Relaxed structures: PbSiGe2

A uniaxial stress strained PbSiGe2 along [100]. Positive strain is tensile. Indices refer to the conventional cell of the ordered crystal (Pmm2). On the tetragonal axes of the simpler crystal in which Si and Ge aren't told apart, [100] is of the type <100>. The atoms and the rest of the lattice relaxed, so that the only stress is the imposed one.

PbSiGe2 (Pmm2), relaxed in PBE (CP2K):
{"group": "Pmm2", "cell": {"a": 4.221, "b": 4.274, "c": 6.101}, "sites": [["Ge", "1c", 0.5, 0, 0.7766], ["Ge", "1d", 0.5, 0.5, 0.0051], ["Pb", "1a", 0, 0, 0.4933], ["Si", "1b", 0, 0.5, 0.2251]]}

PbSiGe2 (Pmm2), -1.6% uniaxial strain along [100], relaxed in PBEsol (GPAW):
{"group": "Pmm2", "cell": {"a": 4.084, "b": 4.199, "c": 6.024}, "sites": [["Ge", "1c", 0.5, 0, 0.7771], ["Ge", "1d", 0.5, 0.5, 0.0034], ["Pb", "1a", 0, 0, 0.492], ["Si", "1b", 0, 0.5, 0.2275]]}

PbSiGe2 (Pmm2), -1.6% uniaxial strain along [100], relaxed in PBE (CP2K):
{"group": "Pmm2", "cell": {"a": 4.154, "b": 4.284, "c": 6.14}, "sites": [["Ge", "1c", 0.5, 0, 0.7784], ["Ge", "1d", 0.5, 0.5, 0.004], ["Pb", "1a", 0, 0, 0.4914], ["Si", "1b", 0, 0.5, 0.2262]]}

PbSiGe2 (Pmm2), -0.8% uniaxial strain along [100], relaxed in PBEsol (GPAW):
{"group": "Pmm2", "cell": {"a": 4.117, "b": 4.193, "c": 6.005}, "sites": [["Ge", "1c", 0.5, 0, 0.7762], ["Ge", "1d", 0.5, 0.5, 0.004], ["Pb", "1a", 0, 0, 0.493], ["Si", "1b", 0, 0.5, 0.2269]]}

PbSiGe2 (Pmm2), -0.8% uniaxial strain along [100], relaxed in PBE (CP2K):
{"group": "Pmm2", "cell": {"a": 4.187, "b": 4.278, "c": 6.12}, "sites": [["Ge", "1c", 0.5, 0, 0.7774], ["Ge", "1d", 0.5, 0.5, 0.0045], ["Pb", "1a", 0, 0, 0.4924], ["Si", "1b", 0, 0.5, 0.2257]]}

PbSiGe2 (Pmm2), +0.8% uniaxial strain along [100], relaxed in PBEsol (GPAW):
{"group": "Pmm2", "cell": {"a": 4.183, "b": 4.186, "c": 5.966}, "sites": [["Ge", "1c", 0.5, 0, 0.7746], ["Ge", "1d", 0.5, 0.5, 0.0052], ["Pb", "1a", 0, 0, 0.4947], ["Si", "1b", 0, 0.5, 0.2256]]}

PbSiGe2 (Pmm2), +0.8% uniaxial strain along [100], relaxed in PBE (CP2K):
{"group": "Pmm2", "cell": {"a": 4.255, "b": 4.27, "c": 6.082}, "sites": [["Ge", "1c", 0.5, 0, 0.7757], ["Ge", "1d", 0.5, 0.5, 0.0056], ["Pb", "1a", 0, 0, 0.4941], ["Si", "1b", 0, 0.5, 0.2246]]}

PbSiGe2 (Pmm2), +1.6% uniaxial strain along [100], relaxed in PBEsol (GPAW):
{"group": "Pmm2", "cell": {"a": 4.182, "b": 4.217, "c": 5.946}, "sites": [["Ge", "1b", 0, 0.5, 0.2262], ["Ge", "1d", 0.5, 0.5, 0.9943], ["Pb", "1a", 0, 0, 0.5045], ["Si", "1c", 0.5, 0, 0.7751]]}

PbSiGe2 (Pmm2), +1.6% uniaxial strain along [100], relaxed in PBE (CP2K):
{"group": "Pmm2", "cell": {"a": 4.267, "b": 4.289, "c": 6.063}, "sites": [["Ge", "1b", 0, 0.5, 0.225], ["Ge", "1d", 0.5, 0.5, 0.9939], ["Pb", "1a", 0, 0, 0.5051], ["Si", "1c", 0.5, 0, 0.776]]}

PbSiGe2 (Pmm2), +1.6% uniaxial strain along [100], other dimensions held, relaxed in PBEsol (GPAW):
{"group": "Pmm2", "cell": {"a": 4.189, "b": 4.217, "c": 5.985}, "sites": [["Ge", "1b", 0, 0.5, 0.2261], ["Ge", "1d", 0.5, 0.5, 0.9944], ["Pb", "1a", 0, 0, 0.5046], ["Si", "1c", 0.5, 0, 0.7749]]}

PbSiGe2 (Pmm2), +1.6% uniaxial strain along [100], other dimensions held, relaxed in PBE (CP2K):
{"group": "Pmm2", "cell": {"a": 4.274, "b": 4.289, "c": 6.101}, "sites": [["Ge", "1b", 0, 0.5, 0.2249], ["Ge", "1d", 0.5, 0.5, 0.994], ["Pb", "1a", 0, 0, 0.5053], ["Si", "1c", 0.5, 0, 0.7758]]}
